Relaxed structures: HfTa4C5

In HfTa4C5, one C atom in 15 (next to 6 Ta) was replaced by B, N or P. All runs used one cell of 30 atoms, in which the atoms and the lattice relaxed.

B substituting for C (next to 6 Ta) in HfTa4C5 (C2/m), 1 in 15, relaxed in PBEsol:
{"group": "C2/m", "cell": {"a": 10.501, "b": 9.492, "c": 7.758, "beta": 119.49}, "sites": [["B", "2d", 0, 0.5, 0.5], ["C", "4h", 0, 0.1661, 0.5], ["C", "4i", 0.1028, 0, 0.8972], ["C", "4i", 0.2017, 0.5, 0.3038], ["C", "8j", 0.1038, 0.3331, 0.8992], ["C", "8j", 0.2015, 0.1662, 0.304], ["Hf", "2b", 0, 0.5, 0], ["Hf", "4g", 0, 0.1671, 0], ["Ta", "4i", 0.0998, 0, 0.4001], ["Ta", "4i", 0.2014, 0.5, 0.8003], ["Ta", "8j", 0.1003, 0.3324, 0.3992], ["Ta", "8j", 0.1998, 0.1667, 0.7964]]}

N substituting for C (next to 6 Ta) in HfTa4C5 (C2/m), 1 in 15, relaxed in PBEsol:
{"group": "C2/m", "cell": {"a": 10.469, "b": 9.476, "c": 7.741, "beta": 119.55}, "sites": [["C", "4h", 0, 0.1677, 0.5], ["C", "4i", 0.1043, 0, 0.8996], ["C", "4i", 0.2008, 0.5, 0.3051], ["C", "8j", 0.103, 0.3343, 0.897], ["C", "8j", 0.2018, 0.1666, 0.3044], ["Hf", "2b", 0, 0.5, 0], ["Hf", "4g", 0, 0.1668, 0], ["N", "2d", 0, 0.5, 0.5], ["Ta", "4i", 0.0989, 0, 0.3985], ["Ta", "4i", 0.2047, 0.5, 0.8002], ["Ta", "8j", 0.1022, 0.3295, 0.3975], ["Ta", "8j", 0.2005, 0.167, 0.7972]]}

P substituting for C (next to 6 Ta) in HfTa4C5 (C2/m), 1 in 15, relaxed in PBEsol:
{"group": "C2/m", "cell": {"a": 10.58, "b": 9.577, "c": 7.818, "beta": 119.52}, "sites": [["C", "4h", 0, 0.1668, 0.5], ["C", "4i", 0.0993, 0, 0.8913], ["C", "4i", 0.2015, 0.5, 0.3043], ["C", "8j", 0.1031, 0.3331, 0.8992], ["C", "8j", 0.2043, 0.1635, 0.3021], ["Hf", "2b", 0, 0.5, 0], ["Hf", "4g", 0, 0.1668, 0], ["P", "2d", 0, 0.5, 0.5], ["Ta", "4i", 0.0993, 0, 0.3985], ["Ta", "4i", 0.2163, 0.5, 0.8206], ["Ta", "8j", 0.1059, 0.321, 0.391], ["Ta", "8j", 0.2001, 0.1676, 0.7973]]}
